Relaxed structures: WSTe

A second layer was laid on a sheet of WSTe, in different stackings. The atoms and the in-plane lattice relaxed, and the threefold axis kept the layers from sliding.

A sheet of WSTe, relaxed in PBE+D3(BJ) (VASP):
3
Lattice="1.6645 -2.8829 0 1.6645 2.8829 0 0 0 16.3878" pbc="T T F"
S 1.664 0.961 6.491
W 1.664 -0.961 7.979
Te 1.664 0.961 9.899

A sheet of WSTe, two layers, parallel, S over W, relaxed in PBE+D3(BJ) (VASP):
6
Lattice="1.6633 -2.8809 0 1.6633 2.8809 0 0 0 22.787" pbc="T T F"
S 0 0 6.473
W 1.663 0.96 7.962
Te 0 0 9.882
S 1.663 0.96 12.907
W 1.663 -0.96 14.393
Te 1.663 0.96 16.313

A sheet of WSTe, two layers, turned 180°, S over Te, relaxed in PBE+D3(BJ) (VASP):
6
Lattice="1.6625 -2.8795 0 1.6625 2.8795 0 0 0 23.487" pbc="T T F"
S 0 0 6.505
W 1.662 0.96 7.995
Te 0 0 9.917
S 0 0 13.573
W 1.662 -0.96 15.059
Te 0 0 16.981

A sheet of WSTe, two layers, turned 180°, S over W, relaxed in PBE+D3(BJ) (VASP):
6
Lattice="1.6619 -2.8785 0 1.6619 2.8785 0 0 0 22.787" pbc="T T F"
S 0 0 6.447
W 1.662 0.96 7.937
Te 0 0 9.859
S 1.662 0.96 12.929
W 0 0 14.419
Te 1.662 0.96 16.339

A sheet of WSTe, two layers, turned 180°, S over a hollow, relaxed in PBE+D3(BJ) (VASP):
6
Lattice="1.6642 -2.8826 0 1.6642 2.8826 0 0 0 22.787" pbc="T T F"
S 0 0 6.399
W 1.664 0.961 7.888
Te 0 0 9.805
S 1.664 -0.961 12.983
W 1.664 0.961 14.467
Te 1.664 -0.961 16.387
